Relaxed structures: Fe4CoNi11

The amount of Pd in Fe4CoNi11 was varied, by putting it in place of one Ni atom (site 1 of 4) in cells of 32 and 16 atoms. In each cell the atoms and the lattice relaxed.

Fe4CoNi11 (P4/mmm), spin-polarized, relaxed in r2SCAN:
{"group": "P4/mmm", "cell": {"a": 3.505, "c": 14.15}, "sites": [["Co", "1d", 0.5, 0.5, 0.5], ["Fe", "1a", 0, 0, 0], ["Fe", "1b", 0, 0, 0.5], ["Fe", "2g", 0, 0, 0.2501], ["Ni", "1c", 0.5, 0.5, 0], ["Ni", "2h", 0.5, 0.5, 0.2483], ["Ni", "4i", 0, 0.5, 0.1246], ["Ni", "4i", 0, 0.5, 0.3734]]}

Fe4CoNi11 (P4/mmm), spin-polarized, relaxed in HSE06:
{"group": "P4/mmm", "cell": {"a": 3.547, "c": 14.246}, "sites": [["Co", "1d", 0.5, 0.5, 0.5], ["Fe", "1a", 0, 0, 0], ["Fe", "1b", 0, 0, 0.5], ["Fe", "2g", 0, 0, 0.2524], ["Ni", "1c", 0.5, 0.5, 0], ["Ni", "2h", 0.5, 0.5, 0.2482], ["Ni", "4i", 0, 0.5, 0.1248], ["Ni", "4i", 0, 0.5, 0.3734]]}

Fe4CoNi11 (P4/mmm), spin-polarized, relaxed in HISS:
{"group": "P4/mmm", "cell": {"a": 3.564, "c": 14.095}, "sites": [["Co", "1d", 0.5, 0.5, 0.5], ["Fe", "1a", 0, 0, 0], ["Fe", "1b", 0, 0, 0.5], ["Fe", "2g", 0, 0, 0.2533], ["Ni", "1c", 0.5, 0.5, 0], ["Ni", "2h", 0.5, 0.5, 0.2486], ["Ni", "4i", 0, 0.5, 0.125], ["Ni", "4i", 0, 0.5, 0.3737]]}

Pd substituting for Ni (site 1 of 4) in Fe4CoNi11 (P4/mmm), 4.55% Pd, spin-polarized, relaxed in PBEsol:
32
Lattice="-3.4996 3.503 0 -3.4996 -3.503 0 3.4996 0 14.0589" pbc="T T T"
Ni -5.223 -1.752 0.049
Ni -1.776 -1.752 0.049
Fe -3.5 -3.464 0.054
Fe -3.5 -0.039 0.054
Ni -3.5 -1.752 1.802
Ni -5.249 0 1.786
Ni -1.75 0 1.786
Ni -3.5 1.752 1.771
Ni -1.747 -1.752 3.513
Fe -3.5 0.006 3.533
Fe 0 -0.006 3.533
Ni -1.753 1.752 3.513
Ni -3.5 -1.752 5.258
Ni -5.249 0 5.263
Ni -1.75 0 5.263
Ni -3.5 1.752 5.267
Co -1.753 -1.752 7.012
Fe -3.5 -0.007 7.012
Fe 0 0.007 7.012
Co -1.746 1.752 7.012
Ni 0 -1.752 8.746
Ni -1.75 0 8.763
Ni 1.75 0 8.763
Ni 0 1.752 8.778
Ni -1.722 -1.752 10.515
Fe -3.5 0.037 10.489
Fe 0 -0.037 10.489
Ni -1.778 1.752 10.515
Ni 0 -1.752 12.306
Ni -1.75 0 12.306
Ni 1.75 0 12.306
Pd 0 1.752 12.306

Pd substituting for Ni (site 1 of 4) in Fe4CoNi11 (P4/mmm), 4.55% Pd, spin-polarized, relaxed in r2SCAN:
32
Lattice="-3.5197 3.5233 0 -3.5197 -3.5233 0 3.5197 0 14.2082" pbc="T T T"
Ni -5.254 -1.762 0.05
Ni -1.785 -1.762 0.05
Fe -3.52 -3.485 0.056
Fe -3.52 -0.038 0.056
Ni -3.52 -1.762 1.819
Ni -5.28 0 1.805
Ni -1.76 0 1.805
Ni -3.52 1.762 1.79
Ni -1.757 -1.762 3.545
Ni -1.762 1.762 3.545
Fe -3.52 0.006 3.57
Fe 0 -0.006 3.57
Ni -3.52 -1.762 5.301
Ni -5.28 0 5.305
Ni -1.76 0 5.305
Ni -3.52 1.762 5.309
Co -1.763 -1.762 7.086
Fe -3.52 -0.006 7.086
Fe 0 0.006 7.086
Co -1.757 1.762 7.086
Ni 0 -1.762 8.853
Ni -1.76 0 8.868
Ni 1.76 0 8.868
Ni 0 1.762 8.884
Ni -1.733 -1.762 10.632
Fe -3.52 0.036 10.6
Fe 0 -0.036 10.6
Ni -1.787 1.762 10.632
Ni 0 -1.762 12.439
Ni -1.76 0 12.439
Ni 1.76 0 12.439
Pd 0 1.762 12.438

Pd substituting for Ni (site 1 of 4) in Fe4CoNi11 (P4/mmm), 9.09% Pd, spin-polarized, relaxed in PBEsol:
16
Lattice="3.5064 0 0 0 3.5144 0 0 0 14.1605" pbc="T T T"
Fe 0 0 0.109
Ni 1.753 1.757 0.097
Ni 1.753 0 1.831
Ni 0 1.757 1.831
Fe 0 0 3.574
Ni 1.753 1.757 3.554
Ni 1.753 0 5.301
Ni 0 1.757 5.301
Fe 0 0 7.046
Co 1.753 1.757 7.046
Ni 1.753 0 8.793
Ni 0 1.757 8.793
Fe 0 0 10.512
Ni 1.753 1.757 10.544
Ni 1.753 0 12.395
Pd 0 1.757 12.395

Pd substituting for Ni (site 1 of 4) in Fe4CoNi11 (P4/mmm), 9.09% Pd, spin-polarized, relaxed in r2SCAN:
16
Lattice="3.5341 0 0 0 3.5432 0 0 0 14.2852" pbc="T T T"
Fe 0 0 0.111
Ni 1.767 1.772 0.098
Ni 1.767 0 1.848
Ni 0 1.772 1.846
Fe 0 0 3.606
Ni 1.767 1.772 3.582
Ni 1.767 0 5.332
Ni 0 1.772 5.332
Fe 0 0 7.106
Co 1.767 1.772 7.107
Ni 1.767 0 8.884
Ni 0 1.772 8.886
Fe 0 0 10.604
Ni 1.767 1.772 10.642
Ni 1.767 0 12.506
Pd 0 1.772 12.506

Pd substituting for Ni (site 1 of 4) in Fe4CoNi11 (P4/mmm), 9.09% Pd, spin-polarized, relaxed in HSE06:
16
Lattice="3.5971 0 0 0 3.5791 0 0 0 14.336" pbc="T T T"
Fe 0 0 0.107
Ni 1.799 1.79 0.086
Ni 1.799 0 1.85
Ni 0 1.79 1.854
Ni 1.799 1.79 3.589
Fe 0 0 3.651
Ni 0 1.79 5.348
Ni 1.799 0 5.35
Fe 0 0 7.136
Co 1.799 1.79 7.139
Ni 1.799 0 8.923
Ni 0 1.79 8.92
Fe 0 0 10.607
Ni 1.799 1.79 10.697
Ni 1.799 0 12.547
Pd 0 1.79 12.548
